Relaxed structures: Ba2Mg6Ga3

In Ba2Mg6Ga3, one Ga atom in 9 was replaced by Si, Sn or Pb. All runs used one cell of 33 atoms, in which the atoms and the lattice relaxed.

Ba2Mg6Ga3 (P31m), relaxed in r2SCAN (VASP):
{"group": "P31m", "cell": {"a": 8.66, "c": 4.664}, "sites": [["Ba", "2b", "1/3", "2/3", 0.9998], ["Ga", "3c", 0, 0.3678, 0.5], ["Mg", "3c", 0, 0.204, 0.0001], ["Mg", "3c", 0, 0.7101, 0.5001]]}

Si substituting for Ga in Ba2Mg6Ga3 (P31m), 1 in 9, relaxed in r2SCAN (VASP):
33
Lattice="4.3208 -7.4774 4.6504 8.6427 0 -4.6515 4.3208 7.4774 4.6504" pbc="T T T"
Mg 9.924 -2.154 -2.33
Mg 6.151 0 -2.323
Mg 9.924 2.154 -2.33
Mg 12.09 -5.951 -0.012
Ba 4.315 -2.472 0.022
Mg 7.768 -1.518 0.015
Mg 1.772 0 0.024
Mg 10.414 0 -0.027
Mg 7.768 1.518 0.015
Ba 4.315 2.472 0.022
Mg 12.09 5.951 -0.012
Mg 5.578 -5.307 2.339
Ga 11.385 -4.736 2.33
Ga 7.048 -2.756 2.323
Mg 9.899 -2.166 2.317
Si 3.152 0 2.324
Mg 6.073 0 2.325
Ga 11.814 0 2.322
Mg 14.77 0 2.323
Mg 9.899 2.166 2.317
Ga 7.048 2.756 2.323
Ga 11.385 4.736 2.33
Mg 5.578 5.307 2.339
Ba 4.317 -2.475 4.633
Ba 12.966 -2.495 4.644
Mg 7.758 -1.525 4.645
Mg 7.758 1.525 4.645
Ba 4.317 2.475 4.633
Ba 12.966 2.495 4.644
Mg 10.407 0 4.653
Ga 7.041 -2.755 6.97
Ga 11.82 0 6.978
Ga 7.041 2.755 6.97

Si substituting for Ga in Ba2Mg6Ga3 (P31m), 1 in 9, relaxed in PBEsol (VASP):
33
Lattice="4.2828 -7.4072 4.6029 8.5652 0 -4.6025 4.2828 7.4072 4.6029" pbc="T T T"
Mg 9.834 -2.131 -2.303
Mg 6.09 0 -2.298
Mg 9.834 2.131 -2.303
Mg 11.983 -5.892 -0.008
Ba 8.571 -4.935 -0.007
Ba 4.274 -2.447 0.025
Mg 7.696 -1.506 0.016
Mg 1.763 0 0.018
Mg 10.326 0 -0.017
Mg 7.696 1.506 0.016
Ba 4.274 2.447 0.025
Ba 8.571 4.935 -0.007
Mg 11.983 5.892 -0.008
Mg 5.529 -5.261 2.312
Ga 11.265 -4.647 2.307
Ga 6.963 -2.776 2.302
Mg 9.814 -2.151 2.297
Si 3.159 0 2.303
Mg 6.007 0 2.3
Ga 11.758 0 2.304
Mg 14.636 0 2.301
Mg 9.814 2.151 2.297
Ga 6.963 2.776 2.302
Ga 11.265 4.647 2.307
Mg 5.529 5.261 2.312
Ba 4.276 -2.449 4.576
Mg 7.69 -1.512 4.596
Mg 10.321 0 4.607
Mg 7.69 1.512 4.596
Ba 4.276 2.449 4.576
Ga 6.956 -2.765 6.898
Ga 11.769 0 6.906
Ga 6.956 2.765 6.898

Sn substituting for Ga in Ba2Mg6Ga3 (P31m), 1 in 9, relaxed in r2SCAN (VASP):
33
Lattice="4.3469 -7.5188 4.6753 8.6938 0 -4.6755 4.3469 7.5188 4.6753" pbc="T T T"
Mg 9.938 -2.237 -2.337
Mg 6.189 0 -2.342
Mg 9.938 2.237 -2.337
Mg 1.721 0 -0.073
Mg 12.143 -5.982 -0.01
Ba 13.047 -2.51 0.021
Mg 7.809 -1.539 0.005
Mg 7.809 1.539 0.005
Ba 13.047 2.51 0.021
Mg 12.143 5.982 -0.01
Mg 10.42 0 0.072
Mg 5.601 -5.32 2.335
Ga 11.446 -4.764 2.341
Ga 7.106 -2.776 2.336
Mg 9.957 -2.19 2.343
Sn 3.243 0 2.336
Mg 6.275 0 2.337
Mg 14.866 0 2.346
Mg 9.957 2.19 2.343
Ga 7.106 2.776 2.336
Ga 11.446 4.764 2.341
Mg 5.601 5.32 2.335
Ga 11.886 0 2.365
Ba 8.699 -5.012 4.651
Ba 13.036 -2.496 4.676
Mg 7.807 -1.541 4.681
Mg 10.449 0 4.674
Mg 7.807 1.541 4.681
Ba 13.036 2.496 4.676
Ba 8.699 5.012 4.651
Ga 7.088 -2.765 7.011
Ga 11.882 0 6.983
Ga 7.088 2.765 7.011

Sn substituting for Ga in Ba2Mg6Ga3 (P31m), 1 in 9, relaxed in PBEsol (VASP):
33
Lattice="4.3042 -7.4455 4.6315 8.6073 0 -4.6304 4.3042 7.4455 4.6315" pbc="T T T"
Mg 9.834 -2.206 -2.313
Mg 6.116 0 -2.319
Mg 9.834 2.206 -2.313
Mg 1.711 0 -0.072
Mg 12.02 -5.92 -0.007
Ba 12.916 -2.486 0.019
Mg 7.725 -1.53 0.002
Mg 7.725 1.53 0.002
Ba 12.916 2.486 0.019
Mg 12.02 5.92 -0.007
Mg 10.322 0 0.075
Mg 5.55 -5.268 2.312
Ga 11.306 -4.675 2.316
Ga 7.011 -2.787 2.317
Mg 9.859 -2.171 2.324
Sn 3.251 0 2.316
Mg 6.22 0 2.316
Ga 11.82 0 2.343
Mg 14.716 0 2.324
Mg 9.859 2.171 2.324
Ga 7.011 2.787 2.317
Ga 11.306 4.675 2.316
Mg 5.55 5.268 2.312
Ba 8.609 -4.963 4.609
Ba 12.91 -2.476 4.628
Mg 7.73 -1.528 4.64
Mg 10.356 0 4.634
Mg 7.73 1.528 4.64
Ba 12.91 2.476 4.628
Ba 8.609 4.963 4.609
Ga 7 -2.777 6.945
Ga 11.82 0 6.922
Ga 7 2.777 6.945

Pb substituting for Ga in Ba2Mg6Ga3 (P31m), 1 in 9, relaxed in r2SCAN (VASP):
33
Lattice="4.3521 -7.5295 4.6782 8.7039 0 -4.678 4.3521 7.5295 4.6782" pbc="T T T"
Mg 9.935 -2.253 -2.336
Mg 6.193 0 -2.347
Mg 9.935 2.253 -2.336
Mg 1.71 0 -0.086
Mg 12.151 -5.991 -0.008
Ba 13.064 -2.519 0.03
Mg 7.816 -1.545 -0.002
Mg 7.816 1.545 -0.002
Ba 13.064 2.519 0.03
Mg 12.151 5.991 -0.008
Mg 10.421 0 0.086
Mg 5.605 -5.324 2.334
Ga 11.452 -4.769 2.341
Ga 7.117 -2.78 2.337
Mg 9.967 -2.193 2.346
Pb 3.275 0 2.336
Mg 6.346 0 2.339
Mg 9.967 2.193 2.346
Ga 7.117 2.78 2.337
Ga 11.452 4.769 2.341
Mg 5.605 5.324 2.334
Ga 11.901 0 2.368
Mg 14.884 0 2.35
Ba 8.711 -5.013 4.643
Ba 8.711 5.013 4.643
Ba 13.047 -2.497 4.68
Mg 7.818 -1.545 4.69
Mg 10.457 0 4.675
Mg 7.818 1.545 4.69
Ba 13.047 2.497 4.68
Ga 7.097 -2.772 7.018
Ga 11.892 0 6.986
Ga 7.097 2.772 7.018

Pb substituting for Ga in Ba2Mg6Ga3 (P31m), 1 in 9, relaxed in PBEsol (VASP):
33
Lattice="4.3093 -7.4618 4.6333 8.6175 0 -4.6322 4.3093 7.4618 4.6333" pbc="T T T"
Mg 9.832 -2.224 -2.313
Mg 6.118 0 -2.323
Mg 9.832 2.224 -2.313
Mg 1.699 0 -0.085
Mg 12.029 -5.934 -0.005
Ba 12.933 -2.5 0.032
Mg 7.732 -1.537 -0.007
Mg 7.732 1.537 -0.007
Ba 12.933 2.5 0.032
Mg 12.029 5.934 -0.005
Mg 10.321 0 0.087
Mg 5.555 -5.273 2.312
Ga 11.31 -4.684 2.314
Ga 7.022 -2.793 2.318
Mg 9.869 -2.175 2.325
Pb 3.291 0 2.316
Mg 6.297 0 2.317
Ga 11.834 0 2.345
Mg 14.733 0 2.329
Mg 9.869 2.175 2.325
Ga 7.022 2.793 2.318
Ga 11.31 4.684 2.314
Mg 5.555 5.273 2.312
Ba 8.622 -4.964 4.596
Ba 12.919 -2.479 4.631
Mg 7.741 -1.533 4.65
Mg 10.362 0 4.634
Mg 7.741 1.533 4.65
Ba 12.919 2.479 4.631
Ba 8.622 4.964 4.596
Ga 11.829 0 6.922
Ga 7.01 -2.786 6.952
Ga 7.01 2.786 6.952
